Relaxed structures: In8Te3Se3S2

Biaxial strain was applied to In8Te3Se3S2 in the (001) plane. Positive strain is tensile. Indices refer to the conventional cell of the ordered crystal (Pm). The atoms and the rest of the lattice relaxed, so that the only stress is the imposed one.

In8Te3Se3S2 (Pm), relaxed in r2SCAN+D3(BJ) (VASP):
{"group": "Pm", "cell": {"a": 7.081, "b": 4.104, "c": 17.16, "beta": 90.68}, "sites": [["In", "1a", 0.4963, 0, 0.5787], ["In", "1a", 0.5009, 0, 0.4165], ["In", "1a", 0.8381, 0, 0.9274], ["In", "1a", 0.8454, 0, 0.0895], ["In", "1b", 0.3386, 0.5, 0.9273], ["In", "1b", 0.3405, 0.5, 0.0894], ["In", "1b", 0.9808, 0.5, 0.4156], ["In", "1b", 0.9916, 0.5, 0.5784], ["S", "1a", 0.1777, 0, 0.1498], ["S", "1a", 0.8228, 0, 0.3536], ["Se", "1a", 0.8309, 0, 0.6514], ["Se", "1b", 0.3289, 0.5, 0.6491], ["Se", "1b", 0.6797, 0.5, 0.1613], ["Te", "1a", 0.1698, 0, 0.8405], ["Te", "1b", 0.3216, 0.5, 0.3314], ["Te", "1b", 0.6697, 0.5, 0.8403]]}

In8Te3Se3S2 (Pm), relaxed in PBE+D3(BJ) (VASP):
{"group": "Pm", "cell": {"a": 7.096, "b": 4.115, "c": 16.828, "beta": 90.62}, "sites": [["In", "1a", 0.4974, 0, 0.5811], ["In", "1a", 0.5026, 0, 0.4153], ["In", "1a", 0.8369, 0, 0.9252], ["In", "1a", 0.8444, 0, 0.091], ["In", "1b", 0.3377, 0.5, 0.925], ["In", "1b", 0.34, 0.5, 0.0908], ["In", "1b", 0.9814, 0.5, 0.414], ["In", "1b", 0.9917, 0.5, 0.5805], ["S", "1a", 0.1767, 0, 0.1533], ["S", "1a", 0.8242, 0, 0.3496], ["Se", "1a", 0.8316, 0, 0.6567], ["Se", "1b", 0.3292, 0.5, 0.654], ["Se", "1b", 0.6788, 0.5, 0.1657], ["Te", "1a", 0.169, 0, 0.8353], ["Te", "1b", 0.323, 0.5, 0.3277], ["Te", "1b", 0.6689, 0.5, 0.8349]]}

In8Te3Se3S2 (Pm), -1% biaxial strain in the (001) plane, relaxed in r2SCAN+D3(BJ) (VASP):
{"group": "Pm", "cell": {"a": 7.009, "b": 4.063, "c": 17.292, "beta": 90.73}, "sites": [["In", "1a", 0.4959, 0, 0.5784], ["In", "1a", 0.4994, 0, 0.4175], ["In", "1a", 0.8377, 0, 0.9276], ["In", "1a", 0.8456, 0, 0.0883], ["In", "1b", 0.3385, 0.5, 0.9278], ["In", "1b", 0.3416, 0.5, 0.0885], ["In", "1b", 0.9815, 0.5, 0.4165], ["In", "1b", 0.992, 0.5, 0.5779], ["S", "1a", 0.1784, 0, 0.1497], ["S", "1a", 0.8221, 0, 0.3541], ["Se", "1a", 0.831, 0, 0.6515], ["Se", "1b", 0.3292, 0.5, 0.6497], ["Se", "1b", 0.6806, 0.5, 0.1612], ["Te", "1a", 0.1694, 0, 0.8403], ["Te", "1b", 0.3213, 0.5, 0.3312], ["Te", "1b", 0.6691, 0.5, 0.8399]]}

In8Te3Se3S2 (Pm), -1% biaxial strain in the (001) plane, relaxed in PBE+D3(BJ) (VASP):
{"group": "Pm", "cell": {"a": 7.026, "b": 4.074, "c": 16.968, "beta": 90.69}, "sites": [["In", "1a", 0.4964, 0, 0.5806], ["In", "1a", 0.5004, 0, 0.4163], ["In", "1a", 0.8375, 0, 0.9257], ["In", "1a", 0.8448, 0, 0.09], ["In", "1b", 0.3388, 0.5, 0.9255], ["In", "1b", 0.3414, 0.5, 0.0897], ["In", "1b", 0.9813, 0.5, 0.4149], ["In", "1b", 0.9916, 0.5, 0.5799], ["S", "1a", 0.1779, 0, 0.1531], ["S", "1a", 0.8226, 0, 0.35], ["Se", "1a", 0.8313, 0, 0.6566], ["Se", "1b", 0.3289, 0.5, 0.6545], ["Se", "1b", 0.6799, 0.5, 0.1656], ["Te", "1a", 0.1693, 0, 0.8353], ["Te", "1b", 0.3218, 0.5, 0.3276], ["Te", "1b", 0.6695, 0.5, 0.8347]]}

In8Te3Se3S2 (Pm), +1% biaxial strain in the (001) plane, relaxed in r2SCAN+D3(BJ) (VASP):
{"group": "Pm", "cell": {"a": 7.151, "b": 4.145, "c": 17.024, "beta": 90.62}, "sites": [["In", "1a", 0.4972, 0, 0.5791], ["In", "1a", 0.5033, 0, 0.4156], ["In", "1a", 0.8373, 0, 0.9268], ["In", "1a", 0.8449, 0, 0.0903], ["In", "1b", 0.3374, 0.5, 0.9269], ["In", "1b", 0.3392, 0.5, 0.0905], ["In", "1b", 0.9812, 0.5, 0.4148], ["In", "1b", 0.9919, 0.5, 0.579], ["S", "1a", 0.1763, 0, 0.1499], ["S", "1a", 0.8245, 0, 0.3533], ["Se", "1a", 0.8311, 0, 0.6514], ["Se", "1b", 0.3293, 0.5, 0.6486], ["Se", "1b", 0.6787, 0.5, 0.1612], ["Te", "1a", 0.1692, 0, 0.8406], ["Te", "1b", 0.3231, 0.5, 0.3316], ["Te", "1b", 0.6688, 0.5, 0.8405]]}

In8Te3Se3S2 (Pm), +1% biaxial strain in the (001) plane, relaxed in PBE+D3(BJ) (VASP):
{"group": "Pm", "cell": {"a": 7.168, "b": 4.156, "c": 16.688, "beta": 90.6}, "sites": [["In", "1a", 0.4975, 0, 0.5814], ["In", "1a", 0.5041, 0, 0.4141], ["In", "1a", 0.8372, 0, 0.9249], ["In", "1a", 0.8447, 0, 0.0922], ["In", "1b", 0.3375, 0.5, 0.9247], ["In", "1b", 0.3391, 0.5, 0.092], ["In", "1b", 0.9807, 0.5, 0.413], ["In", "1b", 0.9914, 0.5, 0.5811], ["S", "1a", 0.1762, 0, 0.1535], ["S", "1a", 0.8248, 0, 0.349], ["Se", "1a", 0.8313, 0, 0.6565], ["Se", "1b", 0.3291, 0.5, 0.6534], ["Se", "1b", 0.6785, 0.5, 0.1657], ["Te", "1a", 0.1691, 0, 0.8355], ["Te", "1b", 0.3233, 0.5, 0.3277], ["Te", "1b", 0.669, 0.5, 0.8354]]}

In8Te3Se3S2 (Pm), +2% biaxial strain in the (001) plane, relaxed in r2SCAN+D3(BJ) (VASP):
{"group": "Pm", "cell": {"a": 7.222, "b": 4.186, "c": 16.881, "beta": 90.58}, "sites": [["In", "1a", 0.4973, 0, 0.5795], ["In", "1a", 0.5046, 0, 0.4145], ["In", "1a", 0.8374, 0, 0.9264], ["In", "1a", 0.8451, 0, 0.0914], ["In", "1b", 0.3373, 0.5, 0.9265], ["In", "1b", 0.3386, 0.5, 0.0916], ["In", "1b", 0.9806, 0.5, 0.4139], ["In", "1b", 0.9914, 0.5, 0.5796], ["S", "1a", 0.1758, 0, 0.15], ["S", "1a", 0.8251, 0, 0.3529], ["Se", "1a", 0.8308, 0, 0.6513], ["Se", "1b", 0.3289, 0.5, 0.648], ["Se", "1b", 0.6785, 0.5, 0.1613], ["Te", "1a", 0.1695, 0, 0.8407], ["Te", "1b", 0.3234, 0.5, 0.3316], ["Te", "1b", 0.6689, 0.5, 0.8407]]}

In8Te3Se3S2 (Pm), +2% biaxial strain in the (001) plane, relaxed in PBE+D3(BJ) (VASP):
{"group": "Pm", "cell": {"a": 7.239, "b": 4.197, "c": 16.525, "beta": 90.57}, "sites": [["In", "1a", 0.498, 0, 0.5819], ["In", "1a", 0.5059, 0, 0.4128], ["In", "1a", 0.837, 0, 0.9245], ["In", "1a", 0.8442, 0, 0.0936], ["In", "1b", 0.337, 0.5, 0.9242], ["In", "1b", 0.3376, 0.5, 0.0934], ["In", "1b", 0.9806, 0.5, 0.4118], ["In", "1b", 0.9917, 0.5, 0.5817], ["S", "1a", 0.1749, 0, 0.1539], ["S", "1a", 0.8258, 0, 0.3483], ["Se", "1a", 0.8315, 0, 0.6564], ["Se", "1b", 0.3294, 0.5, 0.653], ["Se", "1b", 0.6776, 0.5, 0.166], ["Te", "1a", 0.169, 0, 0.8355], ["Te", "1b", 0.3242, 0.5, 0.3275], ["Te", "1b", 0.6689, 0.5, 0.8356]]}

In8Te3Se3S2 (Pm), +2% biaxial strain in the (001) plane, other dimensions held, relaxed in r2SCAN+D3(BJ) (VASP):
{"group": "Pm", "cell": {"a": 7.222, "b": 4.186, "c": 17.16, "beta": 90.69}, "sites": [["In", "1a", 0.4968, 0, 0.5786], ["In", "1a", 0.503, 0, 0.4157], ["In", "1a", 0.8377, 0, 0.9274], ["In", "1a", 0.8458, 0, 0.0901], ["In", "1b", 0.3374, 0.5, 0.9272], ["In", "1b", 0.3393, 0.5, 0.09], ["In", "1b", 0.9807, 0.5, 0.4153], ["In", "1b", 0.9918, 0.5, 0.5788], ["S", "1a", 0.1771, 0, 0.1479], ["S", "1a", 0.8239, 0, 0.3555], ["Se", "1a", 0.8309, 0, 0.6493], ["Se", "1b", 0.3293, 0.5, 0.6465], ["Se", "1b", 0.6791, 0.5, 0.1591], ["Te", "1a", 0.1691, 0, 0.8426], ["Te", "1b", 0.3224, 0.5, 0.3333], ["Te", "1b", 0.6689, 0.5, 0.8428]]}

In8Te3Se3S2 (Pm), +2% biaxial strain in the (001) plane, other dimensions held, relaxed in PBE+D3(BJ) (VASP):
{"group": "Pm", "cell": {"a": 7.239, "b": 4.197, "c": 16.832, "beta": 90.65}, "sites": [["In", "1a", 0.4972, 0, 0.581], ["In", "1a", 0.5039, 0, 0.4143], ["In", "1a", 0.8371, 0, 0.9253], ["In", "1a", 0.8451, 0, 0.092], ["In", "1b", 0.3372, 0.5, 0.9247], ["In", "1b", 0.3388, 0.5, 0.0913], ["In", "1b", 0.9811, 0.5, 0.4137], ["In", "1b", 0.9919, 0.5, 0.5811], ["S", "1a", 0.1766, 0, 0.1514], ["S", "1a", 0.8246, 0, 0.3515], ["Se", "1a", 0.8312, 0, 0.6544], ["Se", "1b", 0.3296, 0.5, 0.6515], ["Se", "1b", 0.6782, 0.5, 0.1634], ["Te", "1a", 0.1686, 0, 0.8374], ["Te", "1b", 0.3233, 0.5, 0.3294], ["Te", "1b", 0.669, 0.5, 0.8375]]}
